Relaxed structures: GaAlN2

Biaxial strain was applied to GaAlN2 in the (11-20) plane. Positive strain is tensile. The atoms and the rest of the lattice relaxed, so that the only stress is the imposed one.

GaAlN2 (P3m1), -0.8% biaxial strain in the (11-20) plane, relaxed in PBE:
{"group": "Cm", "cell": {"a": 5.452, "b": 3.189, "c": 10.194, "beta": 90.0}, "sites": [["Al", "2a", 0.0004, 0, 0.2467], ["Al", "2a", 0.1664, 0.5, 0.0039], ["Ga", "2a", 0.0003, 0, 0.7531], ["Ga", "2a", 0.1662, 0.5, 0.4962], ["N", "2a", 0.0013, 0, 0.5599], ["N", "2a", 0.0013, 0, 0.0603], ["N", "2a", 0.1652, 0.5, 0.8175], ["N", "2a", 0.1655, 0.5, 0.3024]]}

GaAlN2 (P3m1), -1.6% biaxial strain in the (11-20) plane, relaxed in PBE:
{"group": "Cm", "cell": {"a": 5.408, "b": 3.207, "c": 10.112, "beta": 90.0}, "sites": [["Al", "2a", 0.0008, 0, 0.247], ["Al", "2a", 0.1662, 0.5, 0.0043], ["Ga", "2a", 0.0007, 0, 0.7534], ["Ga", "2a", 0.1656, 0.5, 0.4965], ["N", "2a", 0.0027, 0, 0.5596], ["N", "2a", 0.0028, 0, 0.06], ["N", "2a", 0.1637, 0.5, 0.8172], ["N", "2a", 0.1642, 0.5, 0.302]]}

GaAlN2 (P3m1), -2.4% biaxial strain in the (11-20) plane, relaxed in PBE:
{"group": "Cm", "cell": {"a": 5.364, "b": 3.226, "c": 10.029, "beta": 90.0}, "sites": [["Al", "2a", 0.0013, 0, 0.2473], ["Al", "2a", 0.1659, 0.5, 0.0047], ["Ga", "2a", 0.0011, 0, 0.7538], ["Ga", "2a", 0.1651, 0.5, 0.4968], ["N", "2a", 0.0043, 0, 0.5592], ["N", "2a", 0.0045, 0, 0.0597], ["N", "2a", 0.1619, 0.5, 0.8169], ["N", "2a", 0.1627, 0.5, 0.3016]]}

GaAlN2 (P3m1), -2.4% biaxial strain in the (11-20) plane, relaxed in r2SCAN:
{"group": "Cm", "cell": {"a": 5.315, "b": 3.197, "c": 9.932, "beta": 90.0}, "sites": [["Al", "2a", 0.0014, 0, 0.2476], ["Al", "2a", 0.1658, 0.5, 0.0044], ["Ga", "2a", 0.0012, 0, 0.7536], ["Ga", "2a", 0.165, 0.5, 0.4971], ["N", "2a", 0.0043, 0, 0.5592], ["N", "2a", 0.0044, 0, 0.0596], ["N", "2a", 0.1619, 0.5, 0.8163], ["N", "2a", 0.1627, 0.5, 0.3021]]}

GaAlN2 (P3m1), -2.4% biaxial strain in the (11-20) plane, other dimensions held, relaxed in PBE:
{"group": "Cm", "cell": {"a": 5.364, "b": 3.173, "c": 10.029, "beta": 90.0}, "sites": [["Al", "2a", 0.0008, 0, 0.247], ["Al", "2a", 0.1662, 0.5, 0.0044], ["Ga", "2a", 0.0007, 0, 0.7534], ["Ga", "2a", 0.1656, 0.5, 0.4963], ["N", "2a", 0.0025, 0, 0.5596], ["N", "2a", 0.0027, 0, 0.06], ["N", "2a", 0.1638, 0.5, 0.8173], ["N", "2a", 0.1643, 0.5, 0.302]]}
